Relaxed structures: Ag2Ga3Al6

One point defect at a time was put into Ag2Ga3Al6: Ga vacancy (site 2 of 2); Ga-on-Ag antisite. The perfect cell has 44 atoms. Its lattice was held, and the atoms relaxed.

Ag2Ga3Al6 (R-3m), relaxed in r2SCAN:
{"group": "R-3m", "cell": {"a": 2.928, "c": 73.231}, "sites": [["Ag", "6c", 0, 0, 0.455], ["Al", "6c", 0, 0, 0.0916], ["Al", "6c", 0, 0, 0.1816], ["Al", "6c", 0, 0, 0.3644], ["Ga", "3a", 0, 0, 0], ["Ga", "6c", 0, 0, 0.272]]}

Ag2Ga3Al6 (R-3m), relaxed in PBEsol:
{"group": "R-3m", "cell": {"a": 2.937, "c": 72.914}, "sites": [["Ag", "6c", 0, 0, 0.4553], ["Al", "6c", 0, 0, 0.0922], ["Al", "6c", 0, 0, 0.1817], ["Al", "6c", 0, 0, 0.3647], ["Ga", "3a", 0, 0, 0], ["Ga", "6c", 0, 0, 0.2715]]}

A neutral Ga vacancy (site 2 of 2) in Ag2Ga3Al6 (R-3m), 44-atom cell, relaxed in r2SCAN:
{"group": "R3m", "cell": {"a": 5.857, "c": 73.231}, "sites": [["Ag", "3a", 0, 0, 0.4551], ["Ag", "3a", 0, 0, 0.5471], ["Ag", "9b", 0.0001, 0.5001, 0.4551], ["Ag", "9b", 0.0004, 0.5002, 0.5453], ["Al", "3a", 0, 0, 0.0915], ["Al", "3a", 0, 0, 0.182], ["Al", "3a", 0, 0, 0.3638], ["Al", "3a", 0, 0, 0.6357], ["Al", "3a", 0, 0, 0.8188], ["Al", "3a", 0, 0, 0.9089], ["Al", "9b", 0.0001, 0.5001, 0.0914], ["Al", "9b", 0.0018, 0.5009, 0.1821], ["Al", "9b", 0.0132, 0.5066, 0.9099], ["Al", "9b", 0.1667, 0.3334, 0.152], ["Al", "9b", 0.1686, 0.3373, 0.6969], ["Al", "9b", 0.1736, 0.3472, 0.9679], ["Ga", "3a", 0, 0, 0.7273], ["Ga", "3a", 0, 0, 0.9977], ["Ga", "9b", 0.0001, 0.5, 0.9995], ["Ga", "9b", 0.001, 0.5005, 0.7277], ["Ga", "9b", 0.1667, 0.3334, 0.6058]]}

A neutral Ga vacancy (site 2 of 2) in Ag2Ga3Al6 (R-3m), 44-atom cell, relaxed in PBEsol:
{"group": "R3m", "cell": {"a": 5.873, "c": 72.914}, "sites": [["Ag", "3a", 0, 0, 0.4531], ["Ag", "3a", 0, 0, 0.5445], ["Ag", "9b", 0.1668, 0.3335, 0.8778], ["Ag", "9b", 0.1668, 0.3336, 0.7882], ["Al", "3a", 0, 0, 0.0918], ["Al", "3a", 0, 0, 0.1812], ["Al", "3a", 0, 0, 0.3646], ["Al", "3a", 0, 0, 0.6359], ["Al", "3a", 0, 0, 0.8179], ["Al", "3a", 0, 0, 0.9078], ["Al", "9b", 0.0001, 0.5, 0.1813], ["Al", "9b", 0.0041, 0.5021, 0.6363], ["Al", "9b", 0.0147, 0.5074, 0.366], ["Al", "9b", 0.1667, 0.3333, 0.2413], ["Al", "9b", 0.1678, 0.3356, 0.151], ["Al", "9b", 0.1739, 0.3479, 0.4239], ["Ga", "3a", 0, 0, 0.0027], ["Ga", "3a", 0, 0, 0.2723], ["Ga", "9b", 0.167, 0.334, 0.0614], ["Ga", "9b", 0.1671, 0.3341, 0.6052], ["Ga", "9b", 0.1672, 0.3344, 0.334]]}

A neutral Ga-on-Ag antisite in Ag2Ga3Al6 (R-3m), 44-atom cell, relaxed in r2SCAN:
{"group": "R3m", "cell": {"a": 5.857, "c": 73.231}, "sites": [["Ag", "3a", 0, 0, 0.045], ["Ag", "9b", 0.0001, 0.5001, 0.0451], ["Ag", "9b", 0.1669, 0.3337, 0.2885], ["Al", "3a", 0, 0, 0.1355], ["Al", "3a", 0, 0, 0.3183], ["Al", "3a", 0, 0, 0.4084], ["Al", "3a", 0, 0, 0.5917], ["Al", "3a", 0, 0, 0.6818], ["Al", "3a", 0, 0, 0.864], ["Al", "9b", 0, 0.5, 0.5916], ["Al", "9b", 0.0001, 0.5, 0.4085], ["Al", "9b", 0.0007, 0.5004, 0.3186], ["Al", "9b", 0.1668, 0.3336, 0.4689], ["Al", "9b", 0.1668, 0.3337, 0.1975], ["Al", "9b", 0.1673, 0.3347, 0.0151], ["Ga", "3a", 0, 0, 0.228], ["Ga", "3a", 0, 0, 0.4999], ["Ga", "3a", 0, 0, 0.772], ["Ga", "3a", 0, 0, 0.9551], ["Ga", "9b", 0.1667, 0.3335, 0.5612], ["Ga", "9b", 0.1669, 0.3338, 0.1053], ["Ga", "9b", 0.1671, 0.3343, 0.8332]]}

A neutral Ga-on-Ag antisite in Ag2Ga3Al6 (R-3m), 44-atom cell, relaxed in PBEsol:
{"group": "R3m", "cell": {"a": 5.873, "c": 72.914}, "sites": [["Ag", "3a", 0, 0, 0.9553], ["Ag", "9b", 0.0003, 0.5002, 0.0446], ["Ag", "9b", 0.1667, 0.3335, 0.2885], ["Al", "3a", 0, 0, 0.1356], ["Al", "3a", 0, 0, 0.318], ["Al", "3a", 0, 0, 0.4077], ["Al", "3a", 0, 0, 0.5922], ["Al", "3a", 0, 0, 0.6818], ["Al", "3a", 0, 0, 0.8648], ["Al", "9b", 0.0002, 0.5001, 0.408], ["Al", "9b", 0.0003, 0.5001, 0.1356], ["Al", "9b", 0.0006, 0.5003, 0.8646], ["Al", "9b", 0.0016, 0.5008, 0.3182], ["Al", "9b", 0.1667, 0.3334, 0.9255], ["Al", "9b", 0.1671, 0.3343, 0.0148], ["Ga", "3a", 0, 0, 0.0447], ["Ga", "3a", 0, 0, 0.2285], ["Ga", "3a", 0, 0, 0.5001], ["Ga", "3a", 0, 0, 0.7716], ["Ga", "9b", 0.0003, 0.5002, 0.2285], ["Ga", "9b", 0.0008, 0.5004, 0.5001], ["Ga", "9b", 0.1668, 0.3337, 0.105]]}
